Relaxed structures: ZnAg3

The amount of Cu in ZnAg3 was varied, by putting it in place of one Zn atom in cells of 24 and 16 atoms. In each cell the atoms and the lattice relaxed.

ZnAg3 (P63/mmc), relaxed in optB88-vdW (SIESTA):
{"group": "P6_3/mmc", "cell": {"a": 5.773, "c": 4.689}, "sites": [["Ag", "6h", 0.1686, 0.3371, 0.75], ["Zn", "2c", "1/3", "2/3", 0.25]]}

Cu substituting for Zn in ZnAg3 (P63/mmc), 16.7% Cu, relaxed in r2SCAN (VASP):
{"group": "R32", "cell": {"a": 9.882, "c": 13.935}, "sites": [["Ag", "9d", 0, 0.5019, 0], ["Ag", "9e", 0, 0.1651, 0.5], ["Ag", "18f", 0.0003, 0.1643, 0.8337], ["Ag", "18f", 0.0017, 0.5027, 0.6667], ["Cu", "3a", 0, 0, 0], ["Zn", "6c", 0, 0, 0.3337], ["Zn", "9e", 0, 0.6659, 0.5]]}

Cu substituting for Zn in ZnAg3 (P63/mmc), 16.7% Cu, relaxed in PBEsol (Quantum ESPRESSO):
{"group": "R32", "cell": {"a": 9.775, "c": 13.786}, "sites": [["Ag", "9d", 0, 0.5018, 0], ["Ag", "9e", 0, 0.1652, 0.5], ["Ag", "18f", 0.0003, 0.1645, 0.8336], ["Ag", "18f", 0.0016, 0.5025, 0.6667], ["Cu", "3a", 0, 0, 0], ["Zn", "6c", 0, 0, 0.3335], ["Zn", "9e", 0, 0.6663, 0.5]]}

Cu substituting for Zn in ZnAg3 (P63/mmc), 16.7% Cu, relaxed in optB88-vdW (SIESTA):
{"group": "R32", "cell": {"a": 9.966, "c": 14.068}, "sites": [["Ag", "9d", 0, 0.502, 0], ["Ag", "9e", 0, 0.1651, 0.5], ["Ag", "18f", 0.0003, 0.1645, 0.8335], ["Ag", "18f", 0.0017, 0.5027, 0.6667], ["Cu", "3a", 0, 0, 0], ["Zn", "6c", 0, 0, 0.3335], ["Zn", "9e", 0, 0.6661, 0.5]]}

Cu substituting for Zn in ZnAg3 (P63/mmc), 25% Cu, relaxed in r2SCAN (VASP):
{"group": "P-6m2", "cell": {"a": 5.671, "c": 9.389}, "sites": [["Ag", "3j", 0.3367, 0.1683, 0], ["Ag", "3k", 0.3365, 0.1682, 0.5], ["Ag", "6n", 0.1687, 0.3375, 0.2482], ["Cu", "1c", "1/3", "2/3", 0], ["Zn", "1d", "1/3", "2/3", 0.5], ["Zn", "2i", "2/3", "1/3", 0.247]]}

Cu substituting for Zn in ZnAg3 (P63/mmc), 25% Cu, relaxed in PBEsol (Quantum ESPRESSO):
{"group": "P-6m2", "cell": {"a": 5.611, "c": 9.269}, "sites": [["Ag", "3j", 0.3365, 0.1683, 0], ["Ag", "3k", 0.3361, 0.168, 0.5], ["Ag", "6n", 0.1686, 0.3373, 0.2484], ["Cu", "1c", "1/3", "2/3", 0], ["Zn", "1d", "1/3", "2/3", 0.5], ["Zn", "2i", "2/3", "1/3", 0.2477]]}

Cu substituting for Zn in ZnAg3 (P63/mmc), 25% Cu, relaxed in optB88-vdW (SIESTA):
{"group": "P-6m2", "cell": {"a": 5.721, "c": 9.472}, "sites": [["Ag", "3j", 0.3367, 0.1684, 0], ["Ag", "3k", 0.3364, 0.1682, 0.5], ["Ag", "6n", 0.1687, 0.3373, 0.2483], ["Cu", "1c", "1/3", "2/3", 0], ["Zn", "1d", "1/3", "2/3", 0.5], ["Zn", "2i", "2/3", "1/3", 0.2468]]}
